Relaxed structures: SnGe7Si4

The amount of P in SnGe7Si4 was varied, by putting it in place of one Si atom (site 4 of 4) in cells of 36, 24 and 12 atoms. In each cell the atoms and the lattice relaxed.

P substituting for Si (site 4 of 4) in SnGe7Si4 (Cm), 8.33% P, relaxed in PBE (GPAW):
36
Lattice="9.625 0.0081 0 2.0507 -7.24 -6.0914 -2.0507 7.24 -6.0914" pbc="T T T"
Sn 1.153 0.538 -10.161
Ge 2.944 -1.42 -10.137
Ge 8.347 -0.53 -10.13
Ge 6.687 1.344 -10.145
Ge 3.656 2.951 -8.152
Ge 9.993 -3.713 -8.116
Si 6.018 -2.941 -8.108
Ge 8.206 -1.953 -8.11
Ge 4.359 -1.141 -8.109
Si 5.318 1.121 -8.121
Si 1.389 2.083 -8.113
Si -0.32 3.721 -8.122
Si 7.395 -6.132 -6.091
Si 3.459 -5.159 -6.091
Ge 5.721 -4.313 -6.091
Si 1.754 -3.518 -6.091
Ge 2.927 -1.398 -6.091
Ge 8.356 -0.527 -6.091
Sn 1.134 0.539 -6.091
Ge 6.681 1.334 -6.091
Ge 7.92 3.521 -6.091
P 3.961 4.278 -6.091
Ge 6.142 5.311 -6.091
Ge 2.299 6.093 -6.091
Ge 9.993 -3.713 -4.067
Si 6.018 -2.941 -4.075
Ge 8.206 -1.953 -4.072
Ge 4.359 -1.141 -4.074
Si 5.318 1.121 -4.062
Si 1.389 2.083 -4.07
Si -0.32 3.721 -4.06
Ge 3.656 2.951 -4.031
Ge 8.347 -0.53 -2.053
Ge 2.944 -1.42 -2.046
Sn 1.153 0.538 -2.022
Ge 6.687 1.344 -2.038

P substituting for Si (site 4 of 4) in SnGe7Si4 (Cm), 12.5% P, relaxed in PBE (GPAW):
24
Lattice="2.0553 -7.206 -2.0558 0.0022 -0.0053 -8.2019 9.5798 -0.0131 -4.1035" pbc="T T T"
Ge 8.694 -5.903 -12.305
Ge 9.933 -3.725 -12.309
Si 7.354 -6.093 -10.257
Si 3.449 -5.145 -10.269
Ge 8.319 -0.548 -10.251
Ge 5.703 -4.264 -10.22
Sn 3.226 -6.665 -8.211
Ge 8.699 -5.876 -8.214
Ge 9.958 -3.706 -8.206
Si 6 -2.936 -8.208
Ge 8.18 -1.945 -8.205
Ge 4.343 -1.143 -8.203
Si 7.378 -6.106 -6.162
Ge 5.7 -4.284 -6.196
Si 1.724 -3.512 -6.158
Ge 2.949 -1.423 -6.165
Ge 8.293 -0.551 -6.159
Si 3.432 -5.152 -6.143
Sn 3.192 -6.685 -4.098
P 5.98 -2.987 -4.105
Ge 8.145 -1.942 -4.102
Ge 4.331 -1.162 -4.101
Si 1.725 -3.517 -2.048
Ge 2.942 -1.422 -2.039

P substituting for Si (site 4 of 4) in SnGe7Si4 (Cm), 25% P, relaxed in PBE (GPAW):
12
Lattice="0 0 -4.1236 2.0713 -7.211 2.0618 -9.5335 0.0452 0" pbc="T T T"
Si -2.171 -6.072 -2.062
Si -6.096 -5.1 -2.062
Ge -3.824 -4.231 -2.062
Si -7.82 -3.486 -2.062
Ge -6.591 -1.404 -2.062
Ge -1.283 -0.53 -2.062
Sn -6.295 -6.636 0
Ge -0.867 -5.872 0
Ge 0.373 -3.701 0
P -3.577 -2.925 0
Ge -1.408 -1.921 0
Ge -5.214 -1.117 0
